Relaxed structures: Au

Films of Au with (001) faces were cut to different thicknesses. Each has the bulk's composition, and bare surfaces. The in-plane lattice was held at the bulk's, and all atoms relaxed.

The (001) surface of Au (Fm-3m), 16.3 Å film, relaxed in PBEsol (Quantum ESPRESSO):
8
Lattice="2.8847 0 0 0 2.8847 0 0 0 27.2782" pbc="T T F"
Au 1.442 1.442 6.537
Au 0 0 8.538
Au 1.442 1.442 10.573
Au 0 0 12.618
Au 1.442 1.442 14.66
Au 0 0 16.705
Au 1.442 1.442 18.74
Au 0 0 20.741

The (001) surface of Au (Fm-3m), 22.4 Å film, relaxed in PBEsol (Quantum ESPRESSO):
11
Lattice="2.8847 0 0 0 2.8847 0 0 0 33.3974" pbc="T T F"
Au 1.442 1.442 6.512
Au 0 0 8.519
Au 1.442 1.442 10.562
Au 0 0 12.607
Au 1.442 1.442 14.652
Au 0 0 16.699
Au 1.442 1.442 18.745
Au 0 0 20.791
Au 1.442 1.442 22.835
Au 0 0 24.878
Au 1.442 1.442 26.885
